Relaxed structures: Ti3Nb3Ir2

In Ti3Nb3Ir2, every Ti atom was replaced by V, Zr or Ta. Each began in the structure of Ti3Nb3Ir2, and the atoms and the lattice relaxed within its symmetry.

V3Nb3Ir2 (R32), relaxed in r2SCAN:
{"group": "R32", "cell": {"a": 7.019, "c": 8.614}, "sites": [["Ir", "6c", 0, 0, 0.2461], ["Nb", "9e", 0, 0.7473, 0.5], ["V", "9d", 0, 0.2463, 0]]}

V3Nb3Ir2 (R32), relaxed in PBEsol:
{"group": "R32", "cell": {"a": 6.974, "c": 8.558}, "sites": [["Ir", "6c", 0, 0, 0.2461], ["Nb", "9e", 0, 0.7475, 0.5], ["V", "9d", 0, 0.2463, 0]]}

Zr3Nb3Ir2 (R32), relaxed in PBEsol:
{"group": "R32", "cell": {"a": 7.395, "c": 9.041}, "sites": [["Ir", "6c", 0, 0, 0.2538], ["Nb", "9e", 0, 0.7507, 0.5], ["Zr", "9d", 0, 0.2501, 0]]}

Ta3Nb3Ir2 (R32), relaxed in PBEsol:
{"group": "R32", "cell": {"a": 7.231, "c": 8.858}, "sites": [["Ir", "6c", 0, 0, 0.2483], ["Nb", "9e", 0, 0.7498, 0.5], ["Ta", "9d", 0, 0.2498, 0]]}

Zr3Nb3Ir2 (R32), held on the lattice of Ti3Nb3Ir2, relaxed in r2SCAN:
{"group": "R32", "cell": {"a": 7.161, "c": 8.782}, "sites": [["Ir", "6c", 0, 0, 0.253], ["Nb", "9e", 0, 0.75, 0.5], ["Zr", "9d", 0, 0.2498, 0]]}

Zr3Nb3Ir2 (R32), held on the lattice of Ti3Nb3Ir2, relaxed in PBEsol:
{"group": "R32", "cell": {"a": 7.109, "c": 8.715}, "sites": [["Ir", "6c", 0, 0, 0.2528], ["Nb", "9e", 0, 0.75, 0.5], ["Zr", "9d", 0, 0.2499, 0]]}
